Relaxed structures: CdGeAs2

In CdGeAs2, every Ge atom was replaced by Si or Sn. Each began in the structure of CdGeAs2, and the atoms and the lattice relaxed within its symmetry.

CdSnAs2 (I-42d), held on the lattice of CdGeAs2, relaxed in PBEsol (VASP):
{"group": "I-42d", "cell": {"a": 5.951, "c": 11.323}, "sites": [["As", "8d", 0.2498, 0.75, 0.625], ["Cd", "4b", 0, 0, 0.5], ["Sn", "4a", 0, 0, 0]]}

CdSnAs2 (I-42d), held on the lattice of CdGeAs2, relaxed in PBE (Quantum ESPRESSO):
{"group": "I-42d", "cell": {"a": 6.05, "c": 11.488}, "sites": [["As", "8d", 0.2486, 0.75, 0.125], ["Cd", "4b", 0, 0, 0.5], ["Sn", "4a", 0, 0, 0]]}
